Orthorhombic Pt2TaSi from first principles

This crystal was built from Pt2GeSi (Pmc21; itself made from PtSi by substitution) by replacing Ge by Ta.

How was it computed?
Structure relaxed by PBE in a DFT program. Relaxed separately: the machine-learned potential PET-OMAD-S.

Computing times, on virtual CPUs of a shared Intel Xeon (Granite Rapids) server
Method | k-points | One run
PBE | 11×7×7 | 3.7 min on 1 CPU
r2SCAN+SOC | 11×7×7 | 8.8 min on 2 CPUs
PET-OMAD-S | n/a | under 1 s on 1 CPU
One run is the wall time to compute the 8-atom cell from scratch, at fixed geometry with those k-points, plus any analysis of its bands, orbitals and charges, which differs between methods.

The cell's proportions changed by 47% as it relaxed. The density of states is a broadened average over interpolated bands, and can be 20% or more from the value at the Fermi level itself.

Where are the atoms?
The crystal is orthorhombic (Pmc21). Its primitive cell in JSON:
{"lattice_angstrom": [[-4.5041, 0.0, 0.0], [0.0, 5.0499, 0.0], [0.0, 0.0, -5.612]], "species": ["Si", "Si", "Ta", "Ta", "Pt", "Pt", "Pt", "Pt"], "fractional": [[0.0, 0.7116, 0.4058], [0.0, 0.2884, 0.9058], [0.5, 0.9938, 0.6804], [0.5, 0.0062, 0.1804], [0.5, 0.5212, 0.4453], [0.0, 0.1973, 0.4686], [0.5, 0.4788, 0.9453], [0.0, 0.8027, 0.9686]]}

What does the calculation predict?
Method | Formation energy (eV/atom) | Volume per atom (Å³) | Bulk modulus (GPa) | Density of states at E_F (states/eV per atom)
PBE | −0.590 | 15.96 | n/a | 0.49
PET-OMAD-S | −0.652 | 15.34 | 201 | n/a

It has no band gap in PBE, and the states at the Fermi level are mainly Ta d and Pt d.

What is known of its stability?
At 0 K, PET-OMAD-S finds it unstable, with imaginary vibration in a supercell of 64 atoms (down to 27i cm⁻¹).